Relaxed structures: SiO2

Shear strain was applied to SiO2 between [110] and [001]. The strain is the decrease of the right angle between them, in hundredths of a radian. Only the atoms relaxed in the strained cells.

SiO2 (I-42d), relaxed in N12 (VASP):
{"group": "I-42d", "cell": {"a": 5.11, "c": 7.32}, "sites": [["O", "8d", 0.0529, 0.75, 0.125], ["Si", "4a", 0, 0, 0]]}

SiO2 (I-42d), relaxed in TPSS (VASP):
{"group": "I-42d", "cell": {"a": 5.091, "c": 7.39}, "sites": [["O", "8d", 0.0768, 0.75, 0.125], ["Si", "4a", 0, 0, 0]]}

SiO2 (I-42d), +1.5% shear strain between [110] and [001], relaxed in HSE06 (VASP):
{"group": "Cc", "cell": {"a": 7.121, "b": 7.121, "c": 5.073, "beta": 133.71}, "sites": [["O", "4a", 0.0896, 0.2857, 0.2594], ["O", "4a", 0.4104, 0.4556, 0.2405], ["Si", "4a", 0.3749, 0.3745, 0.5]]}

SiO2 (I-42d), +1.5% shear strain between [110] and [001], relaxed in PBEsol (Quantum ESPRESSO):
{"group": "Cc", "cell": {"a": 7.042, "b": 7.042, "c": 5.047, "beta": 133.37}, "sites": [["O", "4a", 0.0807, 0.2948, 0.2586], ["O", "4a", 0.4194, 0.4476, 0.2414], ["Si", "4a", 0.375, 0.3745, 0.5]]}

SiO2 (I-42d), +1.5% shear strain between [110] and [001], relaxed in r2SCAN (VASP):
{"group": "Cc", "cell": {"a": 7.018, "b": 7.018, "c": 5.034, "beta": 133.33}, "sites": [["O", "4a", 0.0818, 0.2936, 0.2586], ["O", "4a", 0.4182, 0.4487, 0.2414], ["Si", "4a", 0.375, 0.3745, 0.5]]}

SiO2 (I-42d), +1.5% shear strain between [110] and [001], relaxed in N12 (VASP):
{"group": "Cc", "cell": {"a": 7.228, "b": 7.228, "c": 5.105, "beta": 134.2}, "sites": [["O", "4a", 0.1063, 0.2688, 0.2636], ["O", "4a", 0.3937, 0.468, 0.2364], ["Si", "4a", 0.375, 0.3745, 0.5]]}

SiO2 (I-42d), +1.5% shear strain between [110] and [001], relaxed in TPSS (VASP):
{"group": "Cc", "cell": {"a": 7.201, "b": 7.2, "c": 5.12, "beta": 133.81}, "sites": [["O", "4a", 0.0917, 0.2836, 0.2597], ["O", "4a", 0.4083, 0.4574, 0.2402], ["Si", "4a", 0.375, 0.3745, 0.5]]}

SiO2 (I-42d), +3% shear strain between [110] and [001], relaxed in HSE06 (VASP):
{"group": "Cc", "cell": {"a": 7.122, "b": 7.121, "c": 5.035, "beta": 133.27}, "sites": [["O", "4a", 0.095, 0.2805, 0.2688], ["O", "4a", 0.4051, 0.4519, 0.231], ["Si", "4a", 0.3749, 0.3739, 0.5001]]}

SiO2 (I-42d), +3% shear strain between [110] and [001], relaxed in PBEsol (Quantum ESPRESSO):
{"group": "Cc", "cell": {"a": 7.043, "b": 7.042, "c": 5.009, "beta": 132.92}, "sites": [["O", "4a", 0.0854, 0.2903, 0.2672], ["O", "4a", 0.4147, 0.4442, 0.2327], ["Si", "4a", 0.3749, 0.374, 0.5001]]}

SiO2 (I-42d), +3% shear strain between [110] and [001], relaxed in r2SCAN (VASP):
{"group": "Cc", "cell": {"a": 7.019, "b": 7.018, "c": 4.996, "beta": 132.88}, "sites": [["O", "4a", 0.0865, 0.2892, 0.2671], ["O", "4a", 0.4136, 0.4453, 0.2328], ["Si", "4a", 0.3749, 0.3739, 0.5001]]}

SiO2 (I-42d), +3% shear strain between [110] and [001], relaxed in N12 (VASP):
{"group": "Cc", "cell": {"a": 7.229, "b": 7.228, "c": 5.067, "beta": 133.76}, "sites": [["O", "4a", 0.1154, 0.2596, 0.2773], ["O", "4a", 0.3846, 0.4636, 0.2224], ["Si", "4a", 0.375, 0.3739, 0.5002]]}

SiO2 (I-42d), +3% shear strain between [110] and [001], relaxed in TPSS (VASP):
{"group": "Cc", "cell": {"a": 7.201, "b": 7.2, "c": 5.082, "beta": 133.37}, "sites": [["O", "4a", 0.0977, 0.2777, 0.2701], ["O", "4a", 0.4023, 0.4535, 0.2298], ["Si", "4a", 0.3749, 0.374, 0.5002]]}

SiO2 (I-42d), +4.5% shear strain between [110] and [001], relaxed in HSE06 (VASP):
{"group": "Cc", "cell": {"a": 7.123, "b": 7.121, "c": 4.997, "beta": 132.83}, "sites": [["O", "4a", 0.1008, 0.2747, 0.2783], ["O", "4a", 0.3993, 0.4488, 0.2214], ["Si", "4a", 0.3749, 0.3733, 0.5003]]}

SiO2 (I-42d), +4.5% shear strain between [110] and [001], relaxed in PBEsol (Quantum ESPRESSO):
{"group": "Cc", "cell": {"a": 7.044, "b": 7.042, "c": 4.971, "beta": 132.47}, "sites": [["O", "4a", 0.0903, 0.2855, 0.2758], ["O", "4a", 0.4097, 0.4412, 0.224], ["Si", "4a", 0.3749, 0.3735, 0.5002]]}

SiO2 (I-42d), +4.5% shear strain between [110] and [001], relaxed in r2SCAN (VASP):
{"group": "Cc", "cell": {"a": 7.02, "b": 7.018, "c": 4.958, "beta": 132.43}, "sites": [["O", "4a", 0.0914, 0.2843, 0.2756], ["O", "4a", 0.4086, 0.4424, 0.2241], ["Si", "4a", 0.3749, 0.3734, 0.5003]]}

SiO2 (I-42d), +4.5% shear strain between [110] and [001], relaxed in TPSS (VASP):
{"group": "Cc", "cell": {"a": 7.202, "b": 7.2, "c": 5.043, "beta": 132.93}, "sites": [["O", "4a", 0.1041, 0.2712, 0.2802], ["O", "4a", 0.3959, 0.4502, 0.2194], ["Si", "4a", 0.375, 0.3734, 0.5003]]}
